Relaxed structures: CdSnTe3

In CdSnTe3, one Sn atom in 7 was replaced by V or Sb. All runs used one cell of 35 atoms, in which the atoms and the lattice relaxed.

V substituting for Sn in CdSnTe3 (R3m), 1 in 7, spin-polarized, relaxed in PBE:
{"group": "R3", "cell": {"a": 11.571, "c": 27.863}, "sites": [["Cd", "3a", 0, 0, 0.1703], ["Cd", "9b", 0.0496, 0.2384, 0.8356], ["Cd", "9b", 0.151, 0.7228, 0.1651], ["Sn", "9b", 0.0515, 0.2413, 0.6377], ["Sn", "9b", 0.1402, 0.7156, 0.9717], ["Te", "3a", 0, 0, 0.3626], ["Te", "3a", 0, 0, 0.5705], ["Te", "3a", 0, 0, 0.7844], ["Te", "9b", 0.0408, 0.2116, 0.0252], ["Te", "9b", 0.0585, 0.2446, 0.2359], ["Te", "9b", 0.0596, 0.2463, 0.4505], ["Te", "9b", 0.1446, 0.717, 0.3643], ["Te", "9b", 0.1454, 0.7149, 0.7845], ["Te", "9b", 0.1647, 0.7072, 0.5768], ["V", "3a", 0, 0, 0.9705]]}

Sb substituting for Sn in CdSnTe3 (R3m), 1 in 7, relaxed in PBE:
{"group": "R3", "cell": {"a": 11.608, "c": 27.809}, "sites": [["Cd", "3a", 0, 0, 0.1694], ["Cd", "9b", 0.0462, 0.2384, 0.8356], ["Cd", "9b", 0.1435, 0.7133, 0.1685], ["Sb", "3a", 0, 0, 0.9719], ["Sn", "9b", 0.0488, 0.2385, 0.6382], ["Sn", "9b", 0.1413, 0.7134, 0.9713], ["Te", "3a", 0, 0, 0.3639], ["Te", "3a", 0, 0, 0.5699], ["Te", "3a", 0, 0, 0.7842], ["Te", "9b", 0.0455, 0.2376, 0.2364], ["Te", "9b", 0.0459, 0.2371, 0.4488], ["Te", "9b", 0.0475, 0.2344, 0.0311], ["Te", "9b", 0.138, 0.7164, 0.5682], ["Te", "9b", 0.143, 0.7146, 0.784], ["Te", "9b", 0.1436, 0.7149, 0.3647]]}
